Computed properties of MgGeSnS3 (P3m1)

MgGeSnS3 was modelled from MgPbSnS3 (P3m1; itself made from PbS by substitution) by replacing Pb by Ge.

Method
We optimised the atoms and lattice with plane-wave r2SCAN in VASP, keeping the symmetry. We then ran the hybrid HSE06 (VASP) on the result. For comparison we relaxed it with PBEsol (Quantum ESPRESSO).

Computing times, on virtual CPUs of a shared Intel Xeon server
Method | k-points | One run
r2SCAN (VASP) | 8×8×3 | not given
PBEsol (Quantum ESPRESSO) | 8×8×3 | 2.8 min on 2 CPUs
GLLB-SC (GPAW) | 8×8×3 | not given
HSEsol (VASP) | 5×5×2 | not given
HSE06 (VASP) | 5×5×2 | not given
One run is the wall time to compute the 6-atom cell from scratch, at fixed geometry with those k-points, plus any analysis of its bands, orbitals and charges, which differs between methods.

The formation energy's elemental references include the S8 molecule.

Properties
Property | r2SCAN | HSE06 | PBEsol
Band gap (eV) | 0.42 | 0.65 | 0.19
Formation energy (eV/atom) | −0.682 | n/a | −0.695
Volume per atom (Å³) | 20.76 | n/a | 20.25
Harmonic-mean electron mass (m_e) | 0.321 | n/a | n/a
Harmonic-mean hole mass (m_e) | 0.22 | n/a | n/a

In r2SCAN the gap is indirect; the conduction edge is mainly Sn p, S s and Ge p.

Stability
At 0 K, r2SCAN finds it unstable, with imaginary vibration at the zone centre (down to 63i cm⁻¹), though PBEsol in the program VASP finds no imaginary vibration at the zone centre.

Structure
data_MgGeSnS3
_symmetry_space_group_name_H-M 'P3m1'
_symmetry_Int_Tables_number 156
_cell_length_a 3.871
_cell_length_b 3.871
_cell_length_c 9.595
_cell_angle_alpha 90
_cell_angle_beta 90
_cell_angle_gamma 120
loop_
_atom_site_label
_atom_site_fract_x
_atom_site_fract_y
_atom_site_fract_z
Mg1 0.3333 0.6667 0.6585
S1 0.3333 0.6667 0.1844
S2 0 0 0.5088
S3 0.6667 0.3333 0.8059
Sn1 0 0 0.9987
Ge1 0.6667 0.3333 0.3437

Mg has 6 S at 2.65 to 2.66 Å; Sn has 6 S at 2.86 to 2.90 Å; Ge has 6 S at 2.71 to 2.74 Å.